Relaxed structures: YNi3Si2

The amount of La in YNi3Si2 was varied, by putting it in place of one Y atom in cells of 36 and 24 atoms. In each cell the atoms and the lattice relaxed.

YNi3Si2 (P63/mmc), relaxed in PBEsol (VASP):
{"group": "P6_3/mmc", "cell": {"a": 3.897, "c": 12.742}, "sites": [["Ni", "2a", 0, 0, 0], ["Ni", "4f", "1/3", "2/3", 0.0856], ["Si", "4f", "1/3", "2/3", 0.5977], ["Y", "2b", 0, 0, 0.25]]}

YNi3Si2 (P63/mmc), relaxed in vdW-DF3-opt1 (Quantum ESPRESSO):
{"group": "P6_3/mmc", "cell": {"a": 3.906, "c": 12.768}, "sites": [["Ni", "2a", 0, 0, 0], ["Ni", "4f", "1/3", "2/3", 0.0861], ["Si", "4f", "1/3", "2/3", 0.598], ["Y", "2b", 0, 0, 0.25]]}

La substituting for Y in YNi3Si2 (P63/mmc), 16.7% La, relaxed in r2SCAN (VASP):
{"group": "P-62m", "cell": {"a": 6.786, "c": 12.997}, "sites": [["La", "1b", 0, 0, 0.5], ["Ni", "2e", 0, 0, 0.2457], ["Ni", "4h", "1/3", "2/3", 0.2472], ["Ni", "6i", 0, 0.3316, 0.3312], ["Ni", "6i", 0, 0.6657, 0.1624], ["Si", "6i", 0, 0.3325, 0.1523], ["Si", "6i", 0, 0.6619, 0.3418], ["Y", "1a", 0, 0, 0], ["Y", "2c", "1/3", "2/3", 0], ["Y", "2d", "1/3", "2/3", 0.5]]}

La substituting for Y in YNi3Si2 (P63/mmc), 16.7% La, relaxed in PBEsol (VASP):
{"group": "P-62m", "cell": {"a": 6.772, "c": 12.831}, "sites": [["La", "1b", 0, 0, 0.5], ["Ni", "2e", 0, 0, 0.2453], ["Ni", "4h", "1/3", "2/3", 0.2472], ["Ni", "6i", 0, 0.3312, 0.3317], ["Ni", "6i", 0, 0.6656, 0.1619], ["Si", "6i", 0, 0.3324, 0.1507], ["Si", "6i", 0, 0.6617, 0.3436], ["Y", "1a", 0, 0, 0], ["Y", "2c", "1/3", "2/3", 0], ["Y", "2d", "1/3", "2/3", 0.5]]}

La substituting for Y in YNi3Si2 (P63/mmc), 16.7% La, relaxed in vdW-DF3-opt1 (Quantum ESPRESSO):
{"group": "P-62m", "cell": {"a": 6.789, "c": 12.861}, "sites": [["La", "1b", 0, 0, 0.5], ["Ni", "2e", 0, 0, 0.2451], ["Ni", "4h", "1/3", "2/3", 0.2472], ["Ni", "6i", 0, 0.3312, 0.332], ["Ni", "6i", 0, 0.6655, 0.1613], ["Si", "6i", 0, 0.3323, 0.1504], ["Si", "6i", 0, 0.6614, 0.3437], ["Y", "1a", 0, 0, 0], ["Y", "2c", "1/3", "2/3", 0], ["Y", "2d", "1/3", "2/3", 0.5]]}

La substituting for Y in YNi3Si2 (P63/mmc), 25% La, relaxed in r2SCAN (VASP):
{"group": "P-6m2", "cell": {"a": 3.914, "c": 26.206}, "sites": [["La", "1a", 0, 0, 0], ["Ni", "2g", 0, 0, 0.1313], ["Ni", "2g", 0, 0, 0.3771], ["Ni", "2h", "1/3", "2/3", 0.0914], ["Ni", "2h", "1/3", "2/3", 0.4187], ["Ni", "2i", "2/3", "1/3", 0.172], ["Ni", "2i", "2/3", "1/3", 0.3354], ["Si", "2h", "1/3", "2/3", 0.1797], ["Si", "2h", "1/3", "2/3", 0.3297], ["Si", "2i", "2/3", "1/3", 0.0828], ["Si", "2i", "2/3", "1/3", 0.4246], ["Y", "1b", 0, 0, 0.5], ["Y", "2g", 0, 0, 0.2543]]}

La substituting for Y in YNi3Si2 (P63/mmc), 25% La, relaxed in PBEsol (VASP):
{"group": "P-6m2", "cell": {"a": 3.906, "c": 25.864}, "sites": [["La", "1a", 0, 0, 0], ["Ni", "2g", 0, 0, 0.1311], ["Ni", "2g", 0, 0, 0.3771], ["Ni", "2h", "1/3", "2/3", 0.0907], ["Ni", "2h", "1/3", "2/3", 0.4189], ["Ni", "2i", "2/3", "1/3", 0.1724], ["Ni", "2i", "2/3", "1/3", 0.3351], ["Si", "2h", "1/3", "2/3", 0.1802], ["Si", "2h", "1/3", "2/3", 0.3288], ["Si", "2i", "2/3", "1/3", 0.0822], ["Si", "2i", "2/3", "1/3", 0.4253], ["Y", "1b", 0, 0, 0.5], ["Y", "2g", 0, 0, 0.2542]]}

La substituting for Y in YNi3Si2 (P63/mmc), 25% La, relaxed in vdW-DF3-opt1 (Quantum ESPRESSO):
{"group": "P-6m2", "cell": {"a": 3.915, "c": 25.925}, "sites": [["La", "1a", 0, 0, 0], ["Ni", "2g", 0, 0, 0.1314], ["Ni", "2g", 0, 0, 0.3772], ["Ni", "2h", "1/3", "2/3", 0.0906], ["Ni", "2h", "1/3", "2/3", 0.4193], ["Ni", "2i", "2/3", "1/3", 0.1729], ["Ni", "2i", "2/3", "1/3", 0.3349], ["Si", "2h", "1/3", "2/3", 0.1804], ["Si", "2h", "1/3", "2/3", 0.3288], ["Si", "2i", "2/3", "1/3", 0.0823], ["Si", "2i", "2/3", "1/3", 0.4254], ["Y", "1b", 0, 0, 0.5], ["Y", "2g", 0, 0, 0.2543]]}
